Relaxed structures: AlB7P6As2

In AlB7P6As2, every Al atom was replaced by In or Sb. Each began in the structure of AlB7P6As2, and the atoms and the lattice relaxed within its symmetry.

AlB7P6As2 (P3m1), relaxed in PBEsol (VASP):
{"group": "P3m1", "cell": {"a": 3.237, "c": 22.552}, "sites": [["Al", "1b", "1/3", "2/3", 0.0089], ["As", "1b", "1/3", "2/3", 0.1175], ["As", "1c", "2/3", "1/3", 0.9423], ["B", "1b", "1/3", "2/3", 0.2669], ["B", "1b", "1/3", "2/3", 0.5004], ["B", "1b", "1/3", "2/3", 0.7338], ["B", "1c", "2/3", "1/3", 0.1509], ["B", "1c", "2/3", "1/3", 0.3837], ["B", "1c", "2/3", "1/3", 0.6172], ["B", "1c", "2/3", "1/3", 0.8493], ["P", "1b", "1/3", "2/3", 0.3546], ["P", "1b", "1/3", "2/3", 0.5881], ["P", "1b", "1/3", "2/3", 0.822], ["P", "1c", "2/3", "1/3", 0.2379], ["P", "1c", "2/3", "1/3", 0.4714], ["P", "1c", "2/3", "1/3", 0.7049]]}

InB7P6As2 (P3m1), unstable to distortion according to a learned potential, relaxed in PBEsol (VASP):
{"group": "P3m1", "cell": {"a": 3.179, "c": 24.788}, "sites": [["As", "1b", "1/3", "2/3", 0.1482], ["As", "1c", "2/3", "1/3", 0.9031], ["B", "1b", "1/3", "2/3", 0.2874], ["B", "1b", "1/3", "2/3", 0.5004], ["B", "1b", "1/3", "2/3", 0.7132], ["B", "1c", "2/3", "1/3", 0.1818], ["B", "1c", "2/3", "1/3", 0.3939], ["B", "1c", "2/3", "1/3", 0.6068], ["B", "1c", "2/3", "1/3", 0.8196], ["In", "1b", "1/3", "2/3", 0.0358], ["P", "1b", "1/3", "2/3", 0.3669], ["P", "1b", "1/3", "2/3", 0.5799], ["P", "1b", "1/3", "2/3", 0.7931], ["P", "1c", "2/3", "1/3", 0.2601], ["P", "1c", "2/3", "1/3", 0.4734], ["P", "1c", "2/3", "1/3", 0.6864]]}

SbB7P6As2 (P3m1), unstable to distortion according to a learned potential, relaxed in PBEsol (VASP):
{"group": "P3m1", "cell": {"a": 3.198, "c": 24.222}, "sites": [["As", "1b", "1/3", "2/3", 0.1427], ["As", "1c", "2/3", "1/3", 0.9121], ["B", "1b", "1/3", "2/3", 0.2824], ["B", "1b", "1/3", "2/3", 0.5], ["B", "1b", "1/3", "2/3", 0.7176], ["B", "1c", "2/3", "1/3", 0.1742], ["B", "1c", "2/3", "1/3", 0.3912], ["B", "1c", "2/3", "1/3", 0.6088], ["B", "1c", "2/3", "1/3", 0.8262], ["P", "1b", "1/3", "2/3", 0.3639], ["P", "1b", "1/3", "2/3", 0.5815], ["P", "1b", "1/3", "2/3", 0.7995], ["P", "1c", "2/3", "1/3", 0.2551], ["P", "1c", "2/3", "1/3", 0.4727], ["P", "1c", "2/3", "1/3", 0.6904], ["Sb", "1b", "1/3", "2/3", 0.0318]]}
